Relaxed structures from a DFT study of interstitial B in CaF2 (Fm-3m)

They can include metastable forms and reference structures, such as a clean host or a free molecule. Learned potentials proposed many of the starting structures, and made any amorphous part.

A periodic cell (BCa20F40, charge -2, net moment 1 μB), relaxed in HSE06:
61
Lattice="-2.7192 5.4383 8.1575 8.1575 5.4383 2.7192 -8.1575 5.4383 -2.7192" pbc="T T T"
Ca -8.113 5.46 -2.681
B -6.778 6.763 -1.331
F -5.88 7.701 -0.438
Ca -2.746 2.704 -0.022
Ca -5.456 5.373 -0.002
Ca -2.741 8.151 -0.028
F -1.409 4.096 1.333
F 1.296 4.25 1.291
F -1.375 6.789 1.284
F 1.339 6.779 1.337
F -4.101 9.488 1.346
F -1.41 9.492 1.341
F -4.083 4.007 1.376
F -4.054 6.75 1.382
F 4.053 6.785 1.402
F 1.36 9.306 1.351
F -6.853 6.777 1.659
Ca -0.052 2.685 2.748
Ca -2.732 5.419 2.685
Ca 2.658 5.384 2.686
Ca -5.459 8.133 2.688
Ca -0.025 8.154 2.673
Ca -2.738 10.866 2.689
F -1.403 6.795 3.936
F 1.286 6.784 4.044
F -9.514 9.476 4.048
F -4.093 9.501 4.043
F -1.427 4.101 4.092
F 1.316 4.104 4.111
F 3.936 6.743 4.078
F -4.092 6.778 4.062
F 6.515 6.823 4.072
F -6.796 9.498 4.061
F -1.392 9.501 4.055
F 1.335 9.456 4.09
F -4.098 12.229 4.056
F -1.434 12.219 4.109
Ca -0.029 5.429 5.426
Ca -2.741 8.145 5.4
Ca 2.69 8.128 5.413
Ca -0.027 10.842 5.433
Ca -5.443 10.854 5.401
Ca -2.725 13.594 5.44
F -1.387 6.807 6.51
F 1.377 6.777 6.727
F -1.379 9.512 6.743
F -6.503 12.231 6.73
F -3.966 12.214 6.748
F -4.11 6.799 6.768
F -6.773 9.483 6.784
F -4.093 9.502 6.759
F 1.391 9.535 6.75
F 4.061 9.501 6.784
F -1.318 12.224 6.788
F 1.38 12.233 6.923
Ca 0.029 8.134 8.119
Ca -2.726 10.864 8.123
Ca 2.721 10.871 8.166
Ca -0.005 13.588 8.16
F 4.067 9.488 9.487
F 1.387 9.561 9.487

A periodic cell (BCa20F40, charge -3, net moment 2 μB), relaxed in HSE06:
61
Lattice="-2.7192 5.4383 8.1575 8.1575 5.4383 2.7192 -8.1575 5.4383 -2.7192" pbc="T T T"
F -6.644 6.634 -1.48
Ca -5.439 5.431 -0.052
Ca -2.451 2.975 0.144
Ca -2.706 8.137 0.059
F -1.072 1.379 1.242
F 1.195 3.731 1.314
F -4.064 4.307 1.305
F -6.842 6.785 1.331
F 4.084 3.822 1.409
F -1.191 4.395 1.405
F -4.154 6.832 1.351
F -4.13 9.448 1.38
F 1.371 9.402 1.359
F -1.364 9.604 1.368
F 1.084 6.752 1.491
F -1.488 6.927 1.468
Ca -2.81 11.127 2.442
Ca 2.47 5.145 2.563
Ca -5.434 8.162 2.729
Ca -0.202 2.69 2.817
Ca -2.752 5.419 2.791
B 4.068 6.792 2.78
Ca -0.044 8.184 2.797
F -4.069 6.852 4.037
F -4.07 9.553 4.043
F 1.26 3.996 4.116
F -1.388 6.774 4.112
F -9.527 9.506 4.087
F -6.794 9.463 4.111
F -1.334 9.504 4.089
F 1.395 9.534 4.055
F -4.188 12.19 4.087
F -1.341 4.145 4.199
F 1.245 6.786 4.188
F -1.334 12.102 4.165
Ca 2.934 8.119 5.203
F 5.458 8.114 5.328
Ca -2.769 13.601 5.333
Ca -2.731 8.164 5.355
Ca -10.825 10.826 5.371
Ca -5.433 10.851 5.429
Ca 0.017 5.414 5.528
Ca 0.06 10.848 5.546
F -3.985 6.811 6.71
F -1.37 9.439 6.694
F 1.439 9.376 6.69
F -1.373 12.347 6.73
F -1.343 6.803 6.758
F -6.734 9.549 6.769
F -3.972 9.589 6.758
F -6.706 12.169 6.824
F -4.024 12.236 6.824
F 1.473 12.266 6.794
F 1.346 6.717 6.861
F 4.003 9.64 6.915
Ca 0.036 8.151 8.087
Ca -2.522 10.89 8.07
F 0.009 10.911 8.296
Ca 2.514 10.889 8.382
Ca 0.094 13.321 8.445
F 4.055 9.49 9.544

A periodic cell (BCa20F40, charge +3), relaxed in DD-RSH-CAM:
61
Lattice="-2.7192 5.4383 8.1575 8.1575 5.4383 2.7192 -8.1575 5.4383 -2.7192" pbc="T T T"
B -6.187 6.388 -1.918
F -4.859 6.481 -1.62
F -6.717 5.245 -1.397
F -4.186 4.036 -1.255
Ca -2.673 2.677 0
Ca -0.129 5.454 -0.042
Ca -2.688 8.173 0.129
Ca -5.268 5.172 0.43
F 1.544 4.572 1.108
F -6.8 6.693 1.218
F 1.38 2.046 1.34
F -4.018 6.749 1.278
F -4.056 9.518 1.349
F -1.283 4.034 1.386
F 4.152 3.983 1.387
F -1.263 9.403 1.382
F -3.918 3.941 1.529
F -1.337 6.721 1.502
F 1.439 7.315 1.494
Ca -5.451 8.144 2.622
Ca 2.761 5.52 2.72
Ca -2.743 10.873 2.711
Ca -2.665 5.374 2.832
Ca -0.169 2.747 2.865
Ca -0.098 8.007 2.928
F 1.342 4.018 4.008
F 6.874 6.712 4.039
F -4.086 6.809 3.965
F 1.344 9.365 4.039
F -4.167 9.522 4.002
F -1.42 9.52 4.021
F 4.128 6.78 4.06
F -6.818 9.51 4.08
F -4.091 12.166 4.114
F -1.419 12.239 4.085
F -1.369 4.07 4.212
F 1.368 6.682 4.165
F -9.61 9.46 4.226
F -1.383 6.761 4.408
Ca -2.871 8.267 5.301
Ca -0.058 10.899 5.333
Ca -5.454 10.806 5.37
Ca 0.083 5.337 5.452
Ca 2.774 8.058 5.489
Ca -2.795 13.529 5.466
F -1.415 9.407 6.633
F 1.451 9.691 6.627
F -3.949 6.781 6.687
F 1.333 12.266 6.672
F -4.155 9.502 6.763
F 4.104 9.484 6.84
F -1.444 12.159 6.809
F 1.348 6.922 6.869
F -4.37 12.18 6.862
F -1.005 6.456 7.616
Ca 0.133 8.689 7.982
Ca 2.772 10.916 8.04
Ca 0.073 13.487 8.078
F 3.95 9.401 9.449
F 1.462 12.178 9.45
Ca 5.069 10.685 10.719

A periodic cell (BCa20F40, charge +2, net moment 1 μB), relaxed in DD-RSH-CAM:
61
Lattice="-2.7192 5.4383 8.1575 8.1575 5.4383 2.7192 -8.1575 5.4383 -2.7192" pbc="T T T"
F -6.776 6.762 -1.355
F -4.034 4.076 -1.317
Ca -5.436 5.448 -0.005
Ca -2.802 8.247 0.04
Ca -2.723 2.72 0.089
Ca 0.005 5.125 0.256
F -1.422 6.714 1.216
F -4.105 4.108 1.309
F -4.15 6.862 1.334
F -1.395 9.507 1.339
F 1.4 9.523 1.251
F 4.049 4.071 1.366
F -6.845 6.742 1.402
F -4.096 9.516 1.415
F 1.383 3.939 1.475
F -1.398 3.974 1.502
F 1.423 6.666 1.471
F 4.142 6.762 1.472
Ca -2.795 5.566 2.644
Ca -0.018 8.139 2.618
Ca -5.51 8.131 2.743
Ca 0.023 2.648 2.811
Ca 2.741 5.386 2.795
Ca 8.054 5.502 2.786
Ca -2.772 10.841 2.76
F 1.337 6.809 4.045
F -1.391 6.872 3.993
F 1.304 9.505 3.982
F 1.333 4.057 4.138
F -1.4 4.213 4.098
F -4.131 6.838 4.104
F 4.068 6.807 4.144
F -7.036 9.51 4.122
F -4.187 9.504 4.103
F -1.411 9.545 4.086
F -4.228 12.233 4.082
F 6.79 6.763 4.191
F -1.444 12.287 4.22
Ca 0.025 5.537 5.321
Ca 2.6 8.18 5.335
Ca -2.755 8.152 5.433
Ca -5.565 10.794 5.35
Ca 0.011 10.768 5.396
F 3.883 9.681 6.572
F -1.411 6.544 6.764
F 1.298 6.791 6.756
F 1.287 9.492 6.779
F -6.606 12.236 6.771
F 1.266 12.238 6.846
F -3.447 12.607 6.781
F -1.753 14.191 6.802
F -4.081 6.903 6.864
F -1.399 9.402 6.862
F -4.102 9.702 6.855
F -1.347 12.057 7.102
B -2.282 13.049 7.378
Ca 5.191 8.378 7.604
Ca 0.024 8.101 8.172
Ca 2.649 10.916 8.15
Ca 0.185 13.542 8.403
F 4.036 9.598 9.375

A periodic cell (BCa20F40, charge +1), relaxed in DD-RSH-CAM:
61
Lattice="-2.7192 5.4383 8.1575 8.1575 5.4383 2.7192 -8.1575 5.4383 -2.7192" pbc="T T T"
F -4.127 4.089 -1.351
F -4.27 6.814 -1.346
Ca -2.762 2.798 -0.083
Ca -0.003 5.321 0.027
Ca -2.77 8.095 -0.003
Ca -5.402 5.384 0.065
B 0.014 2.223 0.504
F -1.034 1.552 1.142
F 1.067 1.589 1.173
F -4.074 4.069 1.338
F 1.358 6.824 1.347
F -6.791 6.862 1.264
F -1.39 9.585 1.307
F 1.345 9.609 1.331
F -4.09 6.772 1.391
F -1.365 6.825 1.377
F -4.075 9.487 1.369
F -1.404 4.126 1.551
F 1.432 4.145 1.55
Ca 2.806 5.496 2.735
Ca 0.001 8.153 2.724
Ca -2.72 5.499 2.789
Ca -5.398 8.153 2.776
Ca -2.779 10.761 2.791
Ca 0.017 3 3.057
F -1.366 12.282 3.944
F -9.491 9.324 4.036
F -4.071 6.804 4.126
F -1.308 6.847 4.13
F 1.456 6.838 4.07
F 4.291 6.792 4.074
F -6.8 9.52 4.131
F -4.079 9.48 4.116
F -1.358 9.529 4.062
F 1.368 9.535 4.056
F -4.094 12.177 4.061
F -1.381 4.177 4.231
F 1.436 4.172 4.227
Ca 2.772 8.166 5.424
Ca -5.482 10.878 5.441
Ca 0.004 10.879 5.384
Ca -2.762 13.471 5.411
Ca 0.069 5.495 5.484
Ca -2.706 8.117 5.582
F -1.26 9.534 6.734
F 1.398 9.536 6.738
F -1.396 12.143 6.745
F 1.351 12.232 6.743
F -4.118 6.588 6.779
F -1.307 6.605 6.831
F 1.388 6.858 6.807
F -4.168 9.535 6.753
F 4.105 9.486 6.767
F -4.156 12.157 6.82
Ca -2.739 15.942 7.915
Ca 0.074 8.273 8.082
Ca 2.708 10.843 8.101
Ca -0.002 13.535 8.136
F 4.032 9.332 9.427
F 1.382 9.536 9.492
F 1.373 12.265 9.489

A periodic cell (BCa20F40, net moment 1 μB), relaxed in DD-RSH-CAM:
61
Lattice="-2.7192 5.4383 8.1575 8.1575 5.4383 2.7192 -8.1575 5.4383 -2.7192" pbc="T T T"
F -5.601 7.889 -0.185
Ca -2.793 8.124 -0.051
Ca 0.026 0.065 0.046
Ca -2.737 2.688 -0.02
Ca -5.42 5.428 -0.006
F 1.229 3.661 1.235
F -4.074 4.046 1.314
F 1.348 6.621 1.33
F -1.38 6.789 1.31
F -4.107 9.489 1.341
F -1.376 9.508 1.339
F -1.404 4.082 1.41
F -4.065 6.717 1.384
F 4.069 6.785 1.375
F 1.363 9.525 1.351
F -6.967 6.749 1.515
B 1.56 2.169 1.569
Ca -5.513 8.103 2.641
Ca -2.758 5.446 2.72
Ca 2.715 5.364 2.705
Ca -0.013 8.134 2.667
Ca -2.768 10.809 2.704
Ca -0.368 2.694 2.956
F 1.209 4.097 4.033
F 4.043 6.736 4.037
F -1.37 6.788 4.014
F 1.351 6.781 3.99
F -4.092 9.45 4.035
F -6.823 9.472 4.033
F 1.358 9.492 4.001
F -4.099 6.791 4.069
F 6.68 6.783 4.131
F -9.55 9.517 4.123
F -1.371 9.477 4.056
F -4.111 12.21 4.051
F -1.518 4.117 4.196
F -1.531 12.163 4.185
Ca 2.762 8.133 5.325
Ca -0.033 5.416 5.403
Ca -2.718 8.122 5.406
Ca -5.409 10.79 5.368
Ca -0.049 10.843 5.45
Ca -2.82 13.594 5.522
F 1.438 6.72 6.615
F 1.454 9.554 6.631
F -6.631 12.171 6.611
F -1.32 6.792 6.689
F -4.056 6.789 6.813
F -6.803 9.486 6.774
F -4.071 9.471 6.783
F -1.335 9.499 6.774
F 4.05 9.49 6.779
F -4.065 12.182 6.792
F -1.387 12.223 6.825
F 1.339 12.223 6.851
Ca 0.252 8.131 7.814
Ca -2.773 10.838 8.122
Ca 2.735 10.896 8.138
Ca -0.02 13.568 8.149
F 1.326 9.552 9.358
F 4.022 9.513 9.535

A periodic cell (BCa20F40, charge -1, net moment 2 μB), relaxed in DD-RSH-CAM:
61
Lattice="-2.7192 5.4383 8.1575 8.1575 5.4383 2.7192 -8.1575 5.4383 -2.7192" pbc="T T T"
F -4.057 4.024 -1.352
B -6.747 6.847 -1.307
F -5.899 7.677 -0.466
Ca -2.725 2.672 -0.016
Ca -5.381 5.31 0.047
Ca -2.754 8.127 -0.034
F 1.307 4.27 1.294
F -1.385 6.783 1.307
F 1.341 6.797 1.338
F -4.115 9.472 1.33
F -1.4 9.491 1.33
F -4.063 3.998 1.385
F -1.411 4.091 1.361
F -4.076 6.724 1.379
F 4.065 6.771 1.383
F 1.356 9.337 1.352
F -6.868 6.765 1.589
Ca -2.736 5.438 2.71
Ca 2.671 5.397 2.688
Ca -5.477 8.131 2.691
Ca -0.018 8.142 2.676
Ca -2.755 10.848 2.689
Ca -0.119 2.776 2.777
F -1.388 6.795 3.979
F -4.093 9.489 4.045
F -1.376 9.513 4.045
F -1.428 4.108 4.104
F 1.289 4.095 4.099
F 3.978 6.746 4.071
F -4.093 6.78 4.063
F 1.31 6.78 4.051
F 6.577 6.783 4.077
F -9.53 9.493 4.06
F -6.81 9.51 4.071
F 1.361 9.464 4.077
F -4.101 12.216 4.058
F -1.429 12.246 4.082
Ca -0.021 5.446 5.434
Ca -2.729 8.146 5.401
Ca 2.705 8.112 5.413
Ca -5.428 10.839 5.407
Ca -0.033 10.867 5.42
Ca -2.743 13.582 5.445
F -1.373 6.8 6.577
F 1.366 6.802 6.747
F -1.359 9.523 6.736
F 1.384 9.541 6.737
F -6.563 12.181 6.732
F -4.094 6.779 6.768
F -4.082 9.492 6.775
F 4.058 9.497 6.787
F -4.001 12.218 6.763
F -1.34 12.23 6.78
F 1.363 12.232 6.882
Ca 0.055 8.223 8.047
Ca -2.732 10.876 8.127
Ca 2.72 10.882 8.149
Ca -0.011 13.576 8.161
Ca -2.726 16.296 8.151
F 1.379 9.535 9.454
F 4.056 9.488 9.488

A periodic cell (BCa20F40, charge -2, net moment 1 μB), relaxed in DD-RSH-CAM:
61
Lattice="-2.7192 5.4383 8.1575 8.1575 5.4383 2.7192 -8.1575 5.4383 -2.7192" pbc="T T T"
Ca -8.122 5.439 -2.695
B -6.786 6.751 -1.345
F -5.895 7.68 -0.455
Ca -2.744 2.705 -0.02
Ca -5.454 5.37 0.007
Ca -2.742 8.153 -0.026
F -1.409 4.098 1.339
F 1.306 4.257 1.299
F -1.376 6.79 1.272
F 1.341 6.772 1.339
F -1.415 9.486 1.337
F -4.086 4.01 1.373
F -4.054 6.746 1.381
F 4.055 6.792 1.409
F 1.357 9.278 1.351
F -4.102 9.487 1.353
F -6.848 6.785 1.677
Ca -2.731 5.42 2.685
Ca 2.657 5.387 2.689
Ca -5.459 8.134 2.69
Ca -0.024 8.151 2.672
Ca -2.737 10.87 2.689
Ca -0.049 2.695 2.761
F -1.409 6.799 3.909
F 1.275 6.784 4.047
F -9.518 9.468 4.043
F -4.094 9.503 4.047
F -1.423 4.099 4.089
F 1.317 4.105 4.114
F 3.909 6.743 4.086
F -4.093 6.784 4.062
F 6.47 6.823 4.074
F -6.788 9.499 4.066
F -1.396 9.504 4.057
F 1.343 9.456 4.094
F -4.098 12.226 4.058
F -1.434 12.227 4.113
Ca -0.028 5.429 5.428
Ca -2.739 8.144 5.401
Ca 2.69 8.129 5.415
Ca -0.023 10.847 5.427
Ca -5.447 10.862 5.406
Ca -2.724 13.591 5.438
F -1.394 6.799 6.463
F 1.379 6.787 6.725
F -1.369 9.514 6.741
F -6.481 12.248 6.728
F -3.946 12.208 6.746
F -4.115 6.794 6.765
F -6.771 9.486 6.794
F -4.091 9.503 6.755
F 1.388 9.536 6.755
F 4.063 9.503 6.783
F -1.309 12.219 6.788
F 1.387 12.237 6.938
Ca 0.049 8.146 8.126
Ca -2.718 10.861 8.128
Ca 2.72 10.872 8.167
Ca -0.007 13.586 8.162
F 4.067 9.485 9.486
F 1.39 9.567 9.491

A periodic cell (BCa20F40, charge -3, net moment 2 μB), relaxed in DD-RSH-CAM:
61
Lattice="-2.7192 5.4383 8.1575 8.1575 5.4383 2.7192 -8.1575 5.4383 -2.7192" pbc="T T T"
F -6.623 6.61 -1.49
F -3.976 6.731 -1.325
Ca -5.426 5.424 -0.053
Ca -2.716 8.144 0.056
Ca -2.443 2.995 0.169
F -1.062 1.39 1.246
F 1.195 3.718 1.315
F -4.057 4.312 1.313
F -6.848 6.791 1.329
F -4.163 6.832 1.345
F 4.076 3.815 1.402
F -1.19 4.407 1.401
F -4.131 9.423 1.391
F 1.368 9.394 1.359
F -1.364 9.612 1.371
F 1.075 6.736 1.491
F -1.51 6.949 1.476
Ca -2.796 11.133 2.447
Ca 2.466 5.121 2.538
Ca -5.439 8.155 2.732
Ca -0.216 2.702 2.819
Ca -2.747 5.425 2.787
B 4.067 6.79 2.77
Ca -0.037 8.173 2.791
F -4.06 6.864 4.024
F 1.26 4.001 4.103
F -1.401 6.775 4.112
F -9.547 9.525 4.075
F -6.788 9.469 4.093
F -4.073 9.546 4.059
F -1.316 9.487 4.098
F 1.399 9.544 4.053
F -4.186 12.196 4.081
F -1.34 4.148 4.198
F 1.215 6.811 4.211
F -1.333 12.106 4.163
Ca 2.928 8.143 5.215
F 5.477 8.116 5.33
Ca -2.765 13.601 5.332
Ca -2.724 8.16 5.361
Ca -10.832 10.837 5.375
Ca -5.431 10.858 5.427
Ca 0.012 5.418 5.523
Ca 0.054 10.851 5.547
F -3.956 6.797 6.696
F -1.37 9.437 6.695
F 1.428 9.379 6.692
F -1.376 12.344 6.732
F -1.329 6.803 6.758
F -6.733 9.568 6.758
F -3.972 9.585 6.77
F -4.016 12.23 6.825
F 1.471 12.259 6.804
F 1.336 6.705 6.875
F 4.014 9.637 6.91
Ca 0.033 8.143 8.09
Ca -2.509 10.882 8.07
F -0.007 10.908 8.296
Ca 2.523 10.861 8.372
Ca 0.073 13.318 8.441
F 4.052 9.482 9.548

A periodic cell (BCa20F40, charge +2, net moment 1 μB), relaxed in HSE06:
61
Lattice="-2.7192 5.4383 8.1575 8.1575 5.4383 2.7192 -8.1575 5.4383 -2.7192" pbc="T T T"
F -4.276 6.796 -1.339
Ca -2.899 2.671 -0.245
Ca -2.751 8.095 -0.014
Ca -5.317 5.362 0.079
B -0.436 2.172 0.777
F -3.834 4.073 1.317
F 1.367 6.9 1.295
F -1.322 9.399 1.295
F 1.38 9.704 1.303
F 0.753 1.712 1.379
F -0.982 3.34 1.358
F -1.308 6.547 1.391
F -6.648 6.794 1.35
F -4.018 6.79 1.405
F -4.005 9.493 1.379
F 1.398 4.157 1.497
Ca 2.793 5.476 2.727
Ca 0.035 8.153 2.722
Ca -2.739 5.523 2.829
Ca -5.321 8.177 2.821
Ca -2.726 10.778 2.759
Ca 0.253 2.944 3.271
F 6.771 6.605 3.8
F -9.479 9.413 3.931
F -1.269 12.285 3.925
F 4.172 6.801 4.03
F -4.037 12.174 4.04
F -1.316 4.211 4.056
F -4.05 6.807 4.117
F 1.411 6.838 4.052
F -6.769 9.545 4.125
F -1.313 9.538 4.074
F 1.466 9.502 4.051
F -1.326 6.872 4.163
F -4.021 9.502 4.179
F 1.56 4.247 4.302
Ca -2.74 13.526 5.334
Ca 2.798 8.132 5.414
Ca 0.051 10.844 5.391
Ca -5.446 10.887 5.45
Ca 0.072 5.564 5.518
Ca -2.699 8.14 5.546
F -4.136 6.671 6.698
F 1.377 9.516 6.74
F 4.101 9.498 6.74
F -1.354 12.203 6.684
F 1.37 12.243 6.73
F 1.43 6.865 6.824
F -6.846 9.512 6.756
F -1.322 9.509 6.82
F -4.099 12.206 6.796
F -1.3 6.72 6.947
F -4.115 9.527 6.911
Ca -2.725 16.009 7.899
Ca 0.076 8.244 8.126
Ca 2.7 10.826 8.085
Ca -2.622 10.929 8.095
Ca 0.008 13.601 8.065
F 4.05 9.376 9.403
F 1.298 12.198 9.404
F 1.387 9.511 9.512

A periodic cell (BCa20F40, charge +2, net moment 1 μB), relaxed in DD-RSH-CAM:
61
Lattice="-2.7192 5.4383 8.1575 8.1575 5.4383 2.7192 -8.1575 5.4383 -2.7192" pbc="T T T"
F -4.272 6.798 -1.336
Ca -2.901 2.668 -0.243
Ca -2.747 8.102 -0.01
Ca -5.315 5.355 0.087
B -0.438 2.169 0.782
F -3.838 4.073 1.315
F -6.653 6.803 1.349
F 1.365 6.904 1.292
F -1.32 9.403 1.292
F 1.383 9.707 1.299
F 0.732 1.731 1.377
F -0.97 3.312 1.358
F -1.31 6.543 1.393
F -4.018 6.788 1.403
F -4.01 9.495 1.381
F 1.395 4.159 1.498
Ca 2.786 5.475 2.726
Ca 0.037 8.153 2.721
Ca -2.741 5.534 2.834
Ca -5.318 8.174 2.821
Ca -2.724 10.774 2.76
Ca 0.244 2.939 3.267
F 6.786 6.612 3.78
F -9.482 9.416 3.937
F -1.271 12.293 3.935
F 4.175 6.797 4.026
F -4.035 12.179 4.038
F -1.313 4.21 4.055
F -4.052 6.808 4.115
F 1.412 6.835 4.056
F -6.769 9.543 4.127
F -1.308 9.545 4.072
F 1.468 9.503 4.053
F -1.328 6.873 4.167
F -4.023 9.502 4.174
F 1.55 4.233 4.299
Ca -2.741 13.525 5.346
Ca 2.795 8.132 5.412
Ca 0.056 10.843 5.396
Ca -5.44 10.884 5.448
Ca 0.075 5.562 5.514
Ca -2.701 8.142 5.544
F -4.142 6.667 6.692
F 1.381 9.517 6.744
F 4.103 9.499 6.741
F -1.351 12.201 6.682
F 1.373 12.246 6.733
F 1.43 6.861 6.823
F -6.84 9.508 6.758
F -1.323 9.509 6.821
F -4.104 12.205 6.793
F -1.298 6.713 6.944
F -4.118 9.523 6.91
Ca -2.726 16.002 7.901
Ca 0.082 8.247 8.116
Ca 2.697 10.829 8.087
Ca -2.617 10.945 8.09
Ca 0.003 13.595 8.066
F 4.053 9.379 9.404
F 1.299 12.203 9.411
F 1.385 9.509 9.51

A periodic cell (BCa20F40, charge +2, atomic moments summing to 0.6 μB), relaxed in r2SCAN:
61
Lattice="-2.7192 5.4383 8.1575 8.1575 5.4383 2.7192 -8.1575 5.4383 -2.7192" pbc="T T T"
B -5.867 5.973 -1.954
F -6.427 4.799 -1.363
F -4.674 6.46 -1.342
F -4.045 4.018 -1.225
Ca -2.65 2.679 0.005
Ca -2.607 8.239 0.079
Ca -5.186 5.216 0.54
F 1.325 1.544 1.082
F -6.709 6.753 1.2
F 1.391 4.182 1.298
F -3.984 9.532 1.33
F -1.121 9.521 1.32
F -1.293 4.106 1.372
F -3.929 6.8 1.353
F -1.305 6.813 1.404
F 1.406 7.025 1.387
F -3.875 3.912 1.581
Ca 0.001 2.817 2.749
Ca 2.75 5.444 2.715
Ca -5.386 8.188 2.672
Ca -2.646 10.898 2.687
Ca -2.598 5.424 2.822
Ca -0.017 8.072 2.824
F -4.066 6.791 4.013
F 6.891 6.8 4.035
F -4.058 9.523 4.02
F -1.334 9.534 4.022
F -1.322 12.295 4.037
F 1.401 4.067 4.082
F -1.324 6.79 4.127
F 4.126 6.758 4.056
F 1.399 9.393 4.064
F -6.758 9.516 4.1
F -4.01 12.17 4.107
F -1.304 4.09 4.178
F 1.393 6.731 4.16
F -9.552 9.506 4.191
Ca -0.015 10.946 5.34
Ca -2.742 8.206 5.365
Ca -5.367 10.79 5.407
Ca -2.72 13.583 5.449
Ca 0.025 5.449 5.54
Ca 2.791 8.035 5.513
F -4.132 6.834 6.684
F -1.41 6.92 6.707
F 1.398 9.61 6.652
F -1.395 9.654 6.682
F 1.369 12.266 6.684
F -4.054 9.523 6.796
F 4.108 9.494 6.843
F -4.258 12.24 6.819
F -1.372 12.265 6.793
F 1.416 6.873 6.947
Ca -2.894 5.489 7.923
Ca -0.012 8.463 7.911
Ca -2.741 10.94 8.149
Ca 2.717 10.878 8.069
Ca 0.098 13.539 8.098
F 1.382 9.35 9.462
F 4.033 9.522 9.472
F 1.374 12.154 9.461

A periodic cell (BCa20F40, atomic moments summing to 0.6 μB), relaxed in r2SCAN:
61
Lattice="-2.7192 5.4383 8.1575 8.1575 5.4383 2.7192 -8.1575 5.4383 -2.7192" pbc="T T T"
F -4.159 6.79 -1.363
F -4.067 4.077 -1.328
Ca -2.645 2.749 0.002
Ca -5.536 5.472 -0.04
Ca -2.755 8.078 0.003
Ca 0.042 5.35 0.062
F 0.218 2.579 0.173
B 0.525 1.559 1.156
F -4.087 4.085 1.334
F -1.36 9.446 1.303
F 1.375 9.445 1.317
F 4.088 4.068 1.374
F -4.099 6.785 1.376
F -1.35 6.755 1.353
F 1.397 6.798 1.382
F 4.134 6.805 1.391
F -4.022 9.502 1.395
F -1.394 4.054 1.509
F 1.443 4.212 1.543
F -6.777 6.868 1.457
Ca -2.74 5.453 2.737
Ca 0.028 8.133 2.709
Ca 2.832 5.488 2.767
Ca -5.369 8.154 2.797
Ca -2.656 10.806 2.766
Ca 0.04 2.973 3.054
F -9.42 9.342 4.01
F -4.047 6.779 4.133
F -1.308 6.816 4.054
F 1.447 6.828 4.091
F 4.289 6.801 4.112
F -6.755 9.501 4.132
F -4.015 9.489 4.129
F -1.318 9.501 4.082
F 1.364 9.537 4.066
F -4.064 12.181 4.069
F -1.343 12.262 4.098
F -1.422 4.19 4.215
F 1.492 4.18 4.231
F 7.153 6.653 4.202
Ca 2.77 8.171 5.43
Ca 0.029 10.88 5.441
Ca -2.732 13.49 5.427
Ca 0.084 5.47 5.476
Ca -2.673 8.103 5.523
Ca -5.439 10.856 5.457
F -1.297 6.656 6.694
F -4.099 6.638 6.827
F 1.401 6.825 6.823
F -4.071 9.498 6.801
F -1.282 9.535 6.759
F 1.38 9.5 6.788
F 4.091 9.487 6.78
F -4.087 12.152 6.824
F -1.363 12.171 6.827
F 1.39 12.211 6.831
Ca -2.7 15.962 7.916
Ca -0.021 8.179 8.161
Ca 2.712 10.83 8.152
Ca 0.05 13.541 8.183
F 4.007 9.334 9.414
